Crystal record: Pt5CoNi2 (I4/mmm)

This crystal was modelled from Rh5CoNi2 (I4/mmm) by replacing Rh by Pt.

We optimised the atoms and lattice with plane-wave r2SCAN in VASP, keeping the symmetry. We then ran r2SCAN-L (VASP) on the result. For comparison we relaxed it with PBEsol (VASP) and the machine-learned potential PET-OMat-S.

Computing times, on virtual CPUs of a shared Intel Xeon server
Method | k-points | One run
r2SCAN (VASP) | 10×10×10 | not given
r2SCAN (GPAW) | 10×10×10 | 16 min on 8 CPUs
PBEsol (VASP) | 10×10×10 | not given
r2SCAN-L (VASP) | 10×10×10 | not given
PET-OMat-S | n/a | under 1 s on 1 CPU
PBEsol+DMFT (w2dynamics) | 10×10×10 | not given
One run is the wall time to compute the 8-atom cell from scratch, at fixed geometry with those k-points, plus any analysis of its bands, orbitals and charges, which differs between methods. DMFT's k-points and times are for primitive cells, which can have fewer atoms, and one run covers its bands and all the iterations of its loop.

r2SCAN tends to overstate a metal's moments. r2SCAN-L is an orbital-free form of r2SCAN, which takes the density's Laplacian in place of the kinetic energy density. The density of states is a broadened average over interpolated bands, and can be 20% or more from the value at the Fermi level itself. Bulk Pt5CoNi2 was computed with parallel spins. At its relaxed geometry under PBEsol, the lower of two antiparallel starts ends about 35 meV per magnetic atom higher, and no other order was tried.

The crystal is tetragonal (I4/mmm). Its primitive cell in fractional coordinates:
a, b, c = 5.383, 5.383, 5.383 Å; α, β, γ = 119.39°, 119.39°, 91.07°
Co 0 0 0
Ni 0.5 0 0.5
Ni 0 0.5 0.5
Pt 0.5 0.5 0
Pt 0.5 0.5 0.5
Pt 0.5 0 0
Pt 0 0 0.5
Pt 0 0.5 0

Property | Method and value
Formation energy (eV/atom) | r2SCAN gives −0.129, PBEsol gives −0.056, PET-OMat-S gives −0.070
Spin moment per atom (μB) | r2SCAN gives 0.67, PBEsol gives 0.59, r2SCAN-L gives 0.63
Volume per atom (Å³) | r2SCAN gives 13.91, PBEsol gives 13.51, PET-OMat-S gives 14.02
Bulk modulus (GPa) | PET-OMat-S gives 211
Density of states at E_F (states/eV per atom) | r2SCAN gives 0.80, PBEsol gives 1.47, r2SCAN-L gives 1.03

It has no band gap in r2SCAN, and the states at the Fermi level are mainly Pt d and Ni d. Dynamical mean-field theory (PBEsol+DMFT in w2dynamics; U = 7.3 eV and J = 0.88 eV on Co d; U = 8.5 eV and J = 0.93 eV on Ni d) describes the paramagnet at 600 K. Such results depend on U and J. The paramagnet is a metal whose carriers scatter off the localised d electrons of Co, so no mass enhancement is given. It has unscreened d moments of up to 1.9 μB.

At 0 K, PET-OMat-S finds no imaginary vibration in a supercell of 64 atoms.